Relaxed structures: CoPt

The crystal structure of CoPt at 4 GPa was changed from P-6m2 to CuPt type or CsCl type. The composition was held, and the atoms and the lattice relaxed at 4 GPa within each structure's symmetry.

CoPt (R-3m), at 4 GPa, spin-polarized, relaxed in PBEsol (Quantum ESPRESSO):
{"group": "R-3m", "cell": {"a": 2.651, "c": 12.659}, "sites": [["Co", "3a", 0, 0, 0], ["Pt", "3b", 0, 0, 0.5]]}

CoPt (Pm-3m), at 4 GPa, spin-polarized, relaxed in PBEsol (Quantum ESPRESSO):
{"group": "Pm-3m", "cell": {"a": 2.952}, "sites": [["Co", "1a", 0, 0, 0], ["Pt", "1b", 0.5, 0.5, 0.5]]}
